Relaxed structures: In2TaVO8

A uniaxial stress strained In2TaVO8 along [010]. Positive strain is tensile. Indices refer to the conventional cell of the ordered crystal (Amm2). The atoms and the rest of the lattice relaxed, so that the only stress is the imposed one.

In2TaVO8 (Amm2), -2.4% uniaxial strain along [010], relaxed in PBEsol (VASP):
{"group": "Amm2", "cell": {"a": 6.718, "b": 5.76, "c": 8.783}, "sites": [["In", "4c", 0.2445, 0, 0.9995], ["O", "4c", 0.2016, 0, 0.2426], ["O", "4c", 0.2778, 0, 0.7633], ["O", "4d", 0, 0.2492, 0.9722], ["O", "4e", 0.5, 0.2322, 0.022], ["Ta", "2b", 0.5, 0, 0.6465], ["V", "2a", 0, 0, 0.354]]}

In2TaVO8 (Amm2), -1.2% uniaxial strain along [010], relaxed in PBEsol (VASP):
{"group": "Amm2", "cell": {"a": 6.688, "b": 5.831, "c": 8.724}, "sites": [["In", "4c", 0.2446, 0, 0.9995], ["O", "4c", 0.2023, 0, 0.2444], ["O", "4c", 0.2775, 0, 0.7615], ["O", "4d", 0, 0.2492, 0.9735], ["O", "4e", 0.5, 0.2317, 0.021], ["Ta", "2b", 0.5, 0, 0.6434], ["V", "2a", 0, 0, 0.3567]]}

In2TaVO8 (Amm2), +1.2% uniaxial strain along [010], relaxed in PBEsol (VASP):
{"group": "Amm2", "cell": {"a": 6.633, "b": 5.972, "c": 8.599}, "sites": [["In", "4c", 0.2448, 0, 0.9995], ["O", "4c", 0.2036, 0, 0.2481], ["O", "4c", 0.2769, 0, 0.7579], ["O", "4d", 0, 0.2489, 0.976], ["O", "4e", 0.5, 0.2307, 0.019], ["Ta", "2b", 0.5, 0, 0.6369], ["V", "2a", 0, 0, 0.3623]]}

In2TaVO8 (Amm2), +2.4% uniaxial strain along [010], relaxed in PBEsol (VASP):
{"group": "Amm2", "cell": {"a": 6.607, "b": 6.043, "c": 8.531}, "sites": [["In", "4c", 0.2449, 0, 0.9995], ["O", "4c", 0.2042, 0, 0.2502], ["O", "4c", 0.2766, 0, 0.7558], ["O", "4d", 0, 0.2487, 0.9773], ["O", "4e", 0.5, 0.2301, 0.0179], ["Ta", "2b", 0.5, 0, 0.6333], ["V", "2a", 0, 0, 0.3653]]}

In2TaVO8 (Amm2), +2.4% uniaxial strain along [010], other dimensions held, relaxed in PBEsol (VASP):
{"group": "Amm2", "cell": {"a": 6.66, "b": 6.043, "c": 8.662}, "sites": [["In", "4c", 0.2451, 0, 0.9995], ["O", "4c", 0.2015, 0, 0.2466], ["O", "4c", 0.2798, 0, 0.7594], ["O", "4d", 0, 0.2489, 0.973], ["O", "4e", 0.5, 0.2304, 0.0222], ["Ta", "2b", 0.5, 0, 0.6372], ["V", "2a", 0, 0, 0.3614]]}
